Relaxed structures: TiPdSn

In TiPdSn, every Sn atom was replaced by Si or Pb. Each began in the structure of TiPdSn, and the atoms and the lattice relaxed within its symmetry.

TiPdSn (F-43m), relaxed in r2SCAN (VASP):
{"group": "F-43m", "cell": {"a": 6.176}, "sites": [["Pd", "4c", 0.25, 0.25, 0.25], ["Sn", "4b", 0, 0, 0.5], ["Ti", "4a", 0, 0, 0]]}

TiPdSi (F-43m), relaxed in r2SCAN (VASP):
{"group": "F-43m", "cell": {"a": 5.847}, "sites": [["Pd", "4c", 0.25, 0.25, 0.25], ["Si", "4b", 0, 0, 0.5], ["Ti", "4a", 0, 0, 0]]}

TiPdSi (F-43m), relaxed in LDA (Quantum ESPRESSO):
{"group": "F-43m", "cell": {"a": 5.768}, "sites": [["Pd", "4c", 0.25, 0.25, 0.25], ["Si", "4b", 0, 0, 0.5], ["Ti", "4a", 0, 0, 0]]}

TiPdPb (F-43m), held on the lattice of TiPdSn, relaxed in r2SCAN (VASP):
{"group": "F-43m", "cell": {"a": 6.176}, "sites": [["Pb", "4b", 0, 0, 0.5], ["Pd", "4c", 0.25, 0.25, 0.25], ["Ti", "4a", 0, 0, 0]]}

TiPdPb (F-43m), held on the lattice of TiPdSn, relaxed in PBEsol (VASP):
{"group": "F-43m", "cell": {"a": 6.13}, "sites": [["Pb", "4b", 0, 0, 0.5], ["Pd", "4c", 0.25, 0.25, 0.25], ["Ti", "4a", 0, 0, 0]]}

TiPdPb (F-43m), held on the lattice of TiPdSn, relaxed in LDA (Quantum ESPRESSO):
{"group": "F-43m", "cell": {"a": 6.076}, "sites": [["Pb", "4b", 0, 0, 0.5], ["Pd", "4c", 0.25, 0.25, 0.25], ["Ti", "4a", 0, 0, 0]]}
